Ti5Ni6Al (Immm)

Ti5Ni6Al was built from Ti5Ru6Al (Immm) by replacing Ru by Ni.

Structure relaxed by r2SCAN in a DFT program. Relaxed separately: the hybrid HSE06, PBEsol and the machine-learned potential MACE-MPA-0.

Computing times, on virtual CPUs of a shared AMD EPYC server
Method | k-points | One run
r2SCAN | 7×7×7 | 1.8 min on 1 CPU
PBEsol | 7×7×7 | 72 s on 1 CPU
r2SCAN+rVV10 | 7×7×7 | 76 s on 1 CPU
HSE06 | 7×7×7 | 60 s on 12 CPUs
HSE12 | 7×7×7 | 72 s on 12 CPUs
MACE-MPA-0 | n/a | under 1 s on 1 CPU
One run is the wall time to compute the 12-atom cell from scratch, at fixed geometry with those k-points, plus any analysis of its bands, orbitals and charges, which differs between methods.

A machine-learned potential finds that this structure, once disturbed, distorts and gains at least 7 meV per atom. The properties listed below are for a state with no moment on Ni. HSE06 tends to make a metal's bands too wide and its moments too large, so a GGA is often nearer to measurement. The density of states is a broadened average over interpolated bands, and can be 20% or more from the value at the Fermi level itself.

The crystal is orthorhombic (Immm). Its primitive cell in extended XYZ format, in Å:
12
Lattice="-4.1551 0 0 0 5.792 0 2.0775 -2.896 -6.5262" pbc="T T T"
Al 0 2.896 0
Ti 0 0 0
Ti -2.078 2.896 -2.164
Ti 0 0 -4.362
Ti 0 2.896 -4.241
Ti -2.078 0 -2.285
Ni -2.078 4.379 0
Ni -2.078 1.413 0
Ni -2.078 -1.464 -4.549
Ni 0 4.36 -1.977
Ni -2.078 1.464 -4.549
Ni 0 1.432 -1.977

Formation energy (eV/atom): r2SCAN gives −0.423, HSE06 gives −0.389, PBEsol gives −0.439, MACE-MPA-0 gives −0.424
Volume per atom (Å³): r2SCAN gives 13.09, HSE06 gives 13.09, PBEsol gives 12.88, MACE-MPA-0 gives 13.48
Bulk modulus (GPa): MACE-MPA-0 gives 139
Density of states within 0.4 eV of E_F (states/eV per atom): r2SCAN gives 1.03, HSE06 gives 0.60, PBEsol gives 1.14
Highest phonon at Γ (cm⁻¹): PBEsol gives 363, MACE-MPA-0 gives 267

It has no band gap in r2SCAN, and the states at the Fermi level are mainly Ti d and Ni d. It has none in HSE06 or HSE12 either.

At 0 K, r2SCAN finds a vibration that is very soft or unstable.